Relaxed structures: AlPO4

Biaxial strain was applied to AlPO4 in the (001) plane. Positive strain is tensile. The atoms and the rest of the lattice relaxed, so that the only stress is the imposed one.

AlPO4 (I-4), relaxed in r2SCAN:
{"group": "I-4", "cell": {"a": 4.997, "c": 7.385}, "sites": [["Al", "2a", 0, 0, 0], ["O", "8g", 0.1004, 0.2697, 0.1323], ["P", "2c", 0, 0.5, 0.25]]}

AlPO4 (I-4), -2% biaxial strain in the (001) plane, relaxed in r2SCAN:
{"group": "I-4", "cell": {"a": 4.897, "c": 7.453}, "sites": [["Al", "2a", 0, 0, 0], ["O", "8g", 0.1116, 0.2695, 0.1329], ["P", "2c", 0, 0.5, 0.25]]}

AlPO4 (I-4), -2% biaxial strain in the (001) plane, relaxed in PBEsol:
{"group": "I-4", "cell": {"a": 4.936, "c": 7.475}, "sites": [["Al", "2a", 0, 0, 0], ["O", "8g", 0.1094, 0.2691, 0.1329], ["P", "2c", 0, 0.5, 0.25]]}

AlPO4 (I-4), -1% biaxial strain in the (001) plane, relaxed in r2SCAN:
{"group": "I-4", "cell": {"a": 4.947, "c": 7.419}, "sites": [["Al", "2a", 0, 0, 0], ["O", "8g", 0.1061, 0.2696, 0.1326], ["P", "2c", 0, 0.5, 0.25]]}

AlPO4 (I-4), -1% biaxial strain in the (001) plane, relaxed in PBEsol:
{"group": "I-4", "cell": {"a": 4.986, "c": 7.441}, "sites": [["Al", "2a", 0, 0, 0], ["O", "8g", 0.1038, 0.2692, 0.1326], ["P", "2c", 0, 0.5, 0.25]]}

AlPO4 (I-4), +1% biaxial strain in the (001) plane, relaxed in r2SCAN:
{"group": "I-4", "cell": {"a": 5.047, "c": 7.353}, "sites": [["Al", "2a", 0, 0, 0], ["O", "8g", 0.0945, 0.2697, 0.1319], ["P", "2c", 0, 0.5, 0.25]]}

AlPO4 (I-4), +1% biaxial strain in the (001) plane, relaxed in PBEsol:
{"group": "I-4", "cell": {"a": 5.087, "c": 7.376}, "sites": [["Al", "2a", 0, 0, 0], ["O", "8g", 0.0918, 0.2694, 0.1319], ["P", "2c", 0, 0.5, 0.25]]}

AlPO4 (I-4), +2% biaxial strain in the (001) plane, relaxed in r2SCAN:
{"group": "I-4", "cell": {"a": 5.097, "c": 7.323}, "sites": [["Al", "2a", 0, 0, 0], ["O", "8g", 0.0883, 0.2698, 0.1316], ["P", "2c", 0, 0.5, 0.25]]}

AlPO4 (I-4), +2% biaxial strain in the (001) plane, relaxed in PBEsol:
{"group": "I-4", "cell": {"a": 5.137, "c": 7.346}, "sites": [["Al", "2a", 0, 0, 0], ["O", "8g", 0.0853, 0.2694, 0.1315], ["P", "2c", 0, 0.5, 0.25]]}

AlPO4 (I-4), +2% biaxial strain in the (001) plane, other dimensions held, relaxed in r2SCAN:
{"group": "I-4", "cell": {"a": 5.097, "c": 7.385}, "sites": [["Al", "2a", 0, 0, 0], ["O", "8g", 0.0854, 0.2691, 0.1322], ["P", "2c", 0, 0.5, 0.25]]}

AlPO4 (I-4), +2% biaxial strain in the (001) plane, other dimensions held, relaxed in PBEsol:
{"group": "I-4", "cell": {"a": 5.137, "c": 7.408}, "sites": [["Al", "2a", 0, 0, 0], ["O", "8g", 0.0823, 0.2688, 0.1321], ["P", "2c", 0, 0.5, 0.25]]}
